Computed properties of Mn3FeCo10 (Pm)

Mn3FeCo10 was built from Ru2Co5 (R-3m; itself made from Co by substitution) by replacing Ru by Mn, then replacing 25% of the Mn by Fe in an ordered pattern.

How was it computed?
We optimised the atoms and lattice with plane-wave PBEsol, keeping the symmetry. We then ran the hybrid HSE06 on the result.

Computing times, on virtual CPUs of a shared Intel Xeon server
Method | k-points | One run
PBEsol | 13×8×2 | 4.5 min on 12 CPUs
r2SCAN | 13×8×2 | 5.5 min on 8 CPUs
HSE06 | 12×8×2 | 16 min on 16 CPUs
One run is the wall time to compute the 14-atom cell from scratch, at fixed geometry with those k-points, plus any analysis of its bands, orbitals and charges, which differs between methods.

The formation energy's elemental references include antiferromagnetic fcc Mn. HSE06 tends to make a metal's bands too wide and its moments too large, so a GGA is often nearer to measurement. The density of states is a broadened average over interpolated bands, and can be 20% or more from the value at the Fermi level itself. The spins were started parallel, and another order may lie lower.

Where are the atoms?
data_Mn3FeCo10
_symmetry_space_group_name_H-M 'Pm'
_symmetry_Int_Tables_number 6
_cell_length_a 4.231
_cell_length_b 2.442
_cell_length_c 14.051
_cell_angle_alpha 90
_cell_angle_beta 95.78
_cell_angle_gamma 90
loop_
_atom_site_label
_atom_site_fract_x
_atom_site_fract_y
_atom_site_fract_z
Co1 0.9999 0 0.9998
Co2 0.4997 0.5 0.9997
Co3 0.2142 0.5 0.1434
Co4 0.7142 0 0.1432
Co5 0.4288 0 0.2862
Co6 0.928 0.5 0.2862
Co7 0.5713 0 0.7138
Co8 0.0716 0.5 0.7134
Co9 0.7858 0.5 0.8567
Co10 0.2852 0 0.8563
Fe1 0.6443 0.5 0.4315
Mn1 0.1436 0 0.4317
Mn2 0.3572 0.5 0.5701
Mn3 0.8561 0 0.5678

What is known of its stability?
In PBEsol it is unstable against its elements.

What does the calculation predict?
Method | Formation energy (eV/atom) | Spin moment per atom (μB) | Volume per atom (Å³) | Density of states within 0.4 eV of E_F (states/eV per atom)
PBEsol | 0.031 | 1.08 | 10.32 | 1.32
HSE06 | n/a | 2.21 | n/a | 0.32

It has no band gap in PBEsol, and the states at the Fermi level are mainly Co d and Mn d. It has none in HSE06 either. The force field MEAM disagrees on the volume per atom, giving 11.35 Å³.